Monoclinic Pd3HgCd3Sn from first principles

The starting structure is that of Au3In (Pmmn), with Au replaced by equal parts of Pd and Cd and In replaced by equal parts of Hg and Sn in one ordered arrangement.

Method
We optimised the atoms and lattice with plane-wave PBE in VASP, keeping the symmetry. For comparison we relaxed it with the machine-learned potential SevenNet-l3i5.

Computing times, on virtual CPUs of a shared server
Method | k-points | One run
PBE (VASP) | 6×8×6 | 3.6 min on 2 CPUs
SevenNet-l3i5 | n/a | under 1 s on 1 CPU
One run is the wall time to compute the 8-atom cell from scratch, at fixed geometry with those k-points, plus any analysis of its bands, orbitals and charges, which differs between methods.

The density of states is a broadened average over interpolated bands, and can be 20% or more from the value at the Fermi level itself.

Properties
Property | PBE | SevenNet-l3i5
Formation energy (eV/atom) | −0.248 | −0.272
Volume per atom (Å³) | 19.14 | 19.08
Density of states at E_F (states/eV per atom) | 0.33 | n/a

It has no band gap in PBE.

Stability
At 0 K, SevenNet-l3i5 finds almost no stiffness against one strain.

Structure
The crystal is monoclinic (Pm). Its primitive cell in extended XYZ format, in Å:
8
Lattice="-6.0703 0 0.014 0 -4.4954 0 1.3438 0 5.6072" pbc="T T T"
Pd -1.655 0 2.888
Pd -2.53 -2.248 5.363
Pd -4.814 0 2.016
Cd -0.339 -2.248 1.018
Cd -4.037 0 4.738
Cd -0.055 -2.248 3.83
Sn -3.238 -2.248 2.515
Hg -2.238 0 0.116